Crystal record: In5BN6 (Pmm2)

This crystal was built from In5AlN6 (Pmm2; itself made from InN by substitution) by replacing Al by B.

The DFT code relaxed the cell in PBE, with the DFT code's soft PAW datasets, plane waves to 420 eV, Gaussian smearing of 0.02 eV. That geometry also served for the hybrid B3LYP. A copy was also relaxed with the machine-learned potential MACE-MPA-0.

Computing times, on virtual CPUs of a shared Intel Xeon (Granite Rapids) server
Method | k-points | One run
PBE | 7×3×5 | 1.7 min on 1 CPU
B3LYP | 4×2×3 | 5.8 min on 2 CPUs
MACE-MPA-0 | n/a | 1.4 s on 1 CPU
One run is the wall time to compute the 12-atom cell from scratch, at fixed geometry with those k-points, plus any analysis of its bands, orbitals and charges, which differs between methods.

A machine-learned potential finds that this structure, once disturbed, distorts and gains at least 100 meV per atom.

Property | PBE | B3LYP | MACE-MPA-0
Band gap (eV) | 0.00 | 0.89 | n/a
Formation energy (eV/atom) | 0.151 | n/a | 0.073
Volume per atom (Å³) | 14.16 | n/a | 14.16
Highest TO phonon at Γ (cm⁻¹) | 943 | n/a | 936

It has no band gap in PBE. The tight-binding model GFN1-xTB disagrees on the volume per atom, giving 15.24 Å³.

At 0 K, PBE finds it unstable, with imaginary vibration at the zone centre (down to 507i cm⁻¹). In PBE it is unstable against its elements.

The crystal is orthorhombic (Pmm2). Its primitive cell in JSON:
{"lattice_angstrom": [[3.4383, 0.0, 0.0], [0.0, 10.307, 0.0], [0.0, 0.0, 4.7961]], "species": ["N", "N", "N", "N", "N", "N", "B", "In", "In", "In", "In", "In"], "fractional": [[0.5, 0.0, 0.2795], [0.0, 0.8242, 0.7744], [0.5, 0.6272, 0.2822], [0.0, 0.5, 0.6541], [0.5, 0.3728, 0.2822], [0.0, 0.1758, 0.7744], [0.5, 0.5, 0.445], [0.0, 0.0, 0.0112], [0.5, 0.8157, 0.5063], [0.0, 0.6431, 0.9922], [0.0, 0.3569, 0.9922], [0.5, 0.1843, 0.5063]]}